Relaxed structures: LiF

In strained LiF, one Li atom in 16 was replaced by Zn, Cd or Hg. All runs used one cell of 32 atoms, in which the atoms and the lattice normal to the strained plane relaxed.

Zn substituting for Li in LiF (I4/mmm), under +0.5% of biaxial strain in the (001) plane, 1 in 16, spin-polarized, relaxed in PBE (Quantum ESPRESSO):
{"group": "I4/mmm", "cell": {"a": 8.159, "c": 8.481}, "sites": [["F", "4d", 0, 0.5, 0.25], ["F", "4e", 0, 0, 0.2732], ["F", "8f", 0.25, 0.25, 0.25], ["F", "8i", 0, 0.2718, 0], ["F", "8j", 0, 0.2498, 0.5], ["Li", "2b", 0, 0, 0.5], ["Li", "4c", 0, 0.5, 0], ["Li", "8h", 0.2455, 0.2455, 0.5], ["Li", "16n", 0, 0.2543, 0.2572], ["Zn", "2a", 0, 0, 0]]}

Cd substituting for Li in LiF (I4/mmm), under +0.5% of biaxial strain in the (001) plane, 1 in 16, spin-polarized, relaxed in PBE (Quantum ESPRESSO):
{"group": "I4mm", "cell": {"a": 8.159, "c": 9.191}, "sites": [["Cd", "2a", 0, 0, 0.9711], ["F", "2a", 0, 0, 0.2711], ["F", "2a", 0, 0, 0.6975], ["F", "4b", 0, 0.5, 0.2734], ["F", "8c", 0.2411, 0.2411, 0.7703], ["F", "8d", 0, 0.2502, 0.4983], ["F", "8d", 0, 0.2782, 0.0435], ["Li", "2a", 0, 0, 0.4875], ["Li", "4b", 0, 0.5, 0.4824], ["Li", "8c", 0.2454, 0.2454, 0.4858], ["Li", "8d", 0, 0.2546, 0.7164], ["Li", "8d", 0, 0.2555, 0.2551]]}

Hg substituting for Li in LiF (I4/mmm), under +0.5% of biaxial strain in the (001) plane, 1 in 16, spin-polarized, relaxed in PBE (Quantum ESPRESSO):
{"group": "I4mm", "cell": {"a": 8.159, "c": 9.313}, "sites": [["F", "2a", 0, 0, 0.3072], ["F", "2a", 0, 0, 0.7236], ["F", "4b", 0, 0.5, 0.224], ["F", "8c", 0.239, 0.239, 0.2265], ["F", "8d", 0, 0.2505, 0.5016], ["F", "8d", 0, 0.2818, 0.9515], ["Hg", "2a", 0, 0, 0.041], ["Li", "2a", 0, 0, 0.5136], ["Li", "4b", 0, 0.5, 0.0192], ["Li", "8c", 0.2463, 0.2463, 0.5144], ["Li", "8d", 0, 0.2538, 0.7439], ["Li", "8d", 0, 0.2574, 0.2863]]}
